Relaxed structures: Zr4FeCu3

One point defect at a time was put into Zr4FeCu3: Fe vacancy; Cu vacancy (site 1 of 2). The perfect cell has 32 atoms. Its lattice was held, and the atoms relaxed.

A neutral Fe vacancy in Zr4FeCu3 (P4/mmm), 32-atom cell, spin-polarized, relaxed in r2SCAN:
{"group": "I4/mmm", "cell": {"a": 6.502, "c": 25.947}, "sites": [["Cu", "4d", 0, 0.5, 0.25], ["Cu", "4e", 0, 0, 0.1283], ["Cu", "4e", 0, 0, 0.2437], ["Cu", "4e", 0, 0, 0.3836], ["Cu", "8g", 0, 0.5, 0.1221], ["Fe", "2b", 0, 0, 0.5], ["Fe", "4c", 0, 0.5, 0], ["Zr", "16m", 0.2449, 0.2449, 0.3134], ["Zr", "16m", 0.247, 0.247, 0.0586]]}

A neutral Fe vacancy in Zr4FeCu3 (P4/mmm), 32-atom cell, spin-polarized, relaxed in PBEsol:
{"group": "I4/mmm", "cell": {"a": 6.365, "c": 26.001}, "sites": [["Cu", "4d", 0, 0.5, 0.25], ["Cu", "4e", 0, 0, 0.1261], ["Cu", "4e", 0, 0, 0.2441], ["Cu", "4e", 0, 0, 0.3834], ["Cu", "8g", 0, 0.5, 0.1216], ["Fe", "2b", 0, 0, 0.5], ["Fe", "4c", 0, 0.5, 0], ["Zr", "16m", 0.2453, 0.2453, 0.3144], ["Zr", "16m", 0.2467, 0.2467, 0.0575]]}

A neutral Cu vacancy (site 1 of 2) in Zr4FeCu3 (P4/mmm), 32-atom cell, spin-polarized, relaxed in r2SCAN:
{"group": "I4/mmm", "cell": {"a": 6.502, "c": 25.947}, "sites": [["Cu", "2a", 0, 0, 0], ["Cu", "4c", 0, 0.5, 0], ["Cu", "4e", 0, 0, 0.1219], ["Cu", "4e", 0, 0, 0.3707], ["Cu", "8g", 0, 0.5, 0.1261], ["Fe", "4d", 0, 0.5, 0.25], ["Fe", "4e", 0, 0, 0.2518], ["Zr", "16m", 0.2452, 0.2452, 0.4384], ["Zr", "16m", 0.248, 0.248, 0.1898]]}

A neutral Cu vacancy (site 1 of 2) in Zr4FeCu3 (P4/mmm), 32-atom cell, spin-polarized, relaxed in PBEsol:
{"group": "I4/mmm", "cell": {"a": 6.365, "c": 26.001}, "sites": [["Cu", "2a", 0, 0, 0], ["Cu", "4c", 0, 0.5, 0], ["Cu", "4e", 0, 0, 0.1219], ["Cu", "4e", 0, 0, 0.3706], ["Cu", "8g", 0, 0.5, 0.1262], ["Fe", "4d", 0, 0.5, 0.25], ["Fe", "4e", 0, 0, 0.2525], ["Zr", "16m", 0.245, 0.245, 0.4376], ["Zr", "16m", 0.2478, 0.2478, 0.1908]]}
